Relaxed structures: Ir

The amount of Mn in Ir was varied, by putting it in place of one Ir atom in cells of 36, 24 and 16 atoms. In each cell the atoms and the lattice relaxed.

Mn substituting for Ir in Ir (P63/mmc), 2.78% Mn, spin-polarized, relaxed in PBE (VASP):
{"group": "P-6m2", "cell": {"a": 8.242, "c": 8.886}, "sites": [["Ir", "1b", 0, 0, 0.5], ["Ir", "1c", "1/3", "2/3", 0], ["Ir", "1d", "1/3", "2/3", 0.5], ["Ir", "1e", "2/3", "1/3", 0], ["Ir", "1f", "2/3", "1/3", 0.5], ["Ir", "6l", 0.3303, 0.0006, 0], ["Ir", "6m", 0.0002, 0.3336, 0.5], ["Ir", "6n", 0.1105, 0.2211, 0.2483], ["Ir", "6n", 0.1109, 0.5554, 0.249], ["Ir", "6n", 0.4438, 0.2219, 0.2493], ["Mn", "1a", 0, 0, 0]]}

Mn substituting for Ir in Ir (P63/mmc), 4.17% Mn, spin-polarized, relaxed in PBE (VASP):
{"group": "R32", "cell": {"a": 9.509, "c": 13.327}, "sites": [["Ir", "6c", 0, 0, 0.3328], ["Ir", "9d", 0, 0.5002, 0], ["Ir", "9e", 0, 0.1674, 0.5], ["Ir", "9e", 0, 0.6659, 0.5], ["Ir", "18f", 0.0005, 0.1661, 0.8344], ["Ir", "18f", 0.0027, 0.5015, 0.6668], ["Mn", "3a", 0, 0, 0]]}

Mn substituting for Ir in Ir (P63/mmc), 6.25% Mn, spin-polarized, relaxed in PBE (VASP):
{"group": "Fmm2", "cell": {"a": 8.858, "b": 10.978, "c": 9.511}, "sites": [["Ir", "4a", 0, 0, 0.4583], ["Ir", "8b", 0.25, 0.25, 0.2909], ["Ir", "8c", 0, 0.1243, 0.2066], ["Ir", "8c", 0, 0.1248, 0.7102], ["Ir", "8c", 0, 0.2482, 0.9576], ["Ir", "8d", 0.2487, 0, 0.7927], ["Ir", "16e", 0.2485, 0.1245, 0.0414], ["Mn", "4a", 0, 0, 0.9597]]}

Mn substituting for Ir in Ir (P63/mmc), 6.25% Mn, spin-polarized, relaxed in r2SCAN (VASP) (doubtful):
{"group": "Fmm2", "cell": {"a": 8.826, "b": 10.938, "c": 9.474}, "sites": [["Ir", "4a", 0, 0, 0.4588], ["Ir", "8b", 0.25, 0.25, 0.291], ["Ir", "8c", 0, 0.1252, 0.7104], ["Ir", "8c", 0, 0.1255, 0.2074], ["Ir", "8c", 0, 0.2487, 0.957], ["Ir", "8d", 0.2494, 0, 0.2916], ["Ir", "16e", 0.2495, 0.125, 0.0417], ["Mn", "4a", 0, 0, 0.9597]]}
